ZrTi3Co4Ge4 (Cm)

ZrTi3Co4Ge4 was modelled from TiCoGe (P-62m) by relaxing it anew from a structure of space group P63mc, then replacing 25% of the Ti by Zr in an ordered pattern.

We optimised the atoms and lattice with plane-wave r2SCAN, keeping the symmetry. For comparison we relaxed it with the hybrid HSE06, PBEsol and the machine-learned potential PET-OMat-S.

Computing times, on virtual CPUs of a shared AMD EPYC server
Method | k-points | One run
r2SCAN | 8×8×8 | 3.5 min on 2 CPUs
PBEsol | 8×8×8 | 2.3 min on 2 CPUs
r2SCAN+rVV10 | 8×8×8 | 2.4 min on 2 CPUs
HSE06 | 8×8×8 | 4.3 min on 16 CPUs
PET-OMat-S | n/a | under 1 s on 1 CPU
One run is the wall time to compute the 12-atom cell from scratch, at fixed geometry with those k-points, plus any analysis of its bands, orbitals and charges, which differs between methods.

The properties listed below are for a state with no moment on Co. HSE06 tends to make a metal's bands too wide and its moments too large, so a GGA is often nearer to measurement. The density of states is a broadened average over interpolated bands, and can be 20% or more from the value at the Fermi level itself.

The crystal is monoclinic, Cm (No. 8), with a = 14.197 Å, b = 3.995 Å, c = 6.931 Å, β = 119.1°. Its sites are Zr 2a (0.9976, 0, 0.997); Ti 2a (0.5024, 0, 0.503), 2a (0.2525, 0, 0.252), 2a (0.7489, 0, 0.748); Co 2a (0.0835, 0, 0.423), 2a (0.5942, 0, 0.923), 2a (0.8288, 0, 0.497), 2a (0.3288, 0, 0.994); Ge 2a (0.3770, 0, 0.704), 2a (0.8803, 0, 0.220), 2a (0.6348, 0, 0.304), 2a (0.1343, 0, 0.798).

Method | Formation energy (eV/atom) | Volume per atom (Å³) | Bulk modulus (GPa) | Density of states within 0.4 eV of E_F (states/eV per atom)
r2SCAN | −0.530 | 14.31 | n/a | 0.78
HSE06 | −0.421 | 14.08 | n/a | 0.45
PBEsol | −0.645 | 14.02 | n/a | 0.84
PET-OMat-S | −0.577 | 14.63 | 139 | n/a

It has no band gap in r2SCAN, and the states at the Fermi level are mainly Co d and Ti d. It has none in HSE06 either.

At 0 K, PET-OMat-S finds no imaginary vibration in a supercell of 24 atoms. Its r2SCAN energy of mixing from TiCoGe and ZrCoGe in the P63mc structure is +10 meV/atom.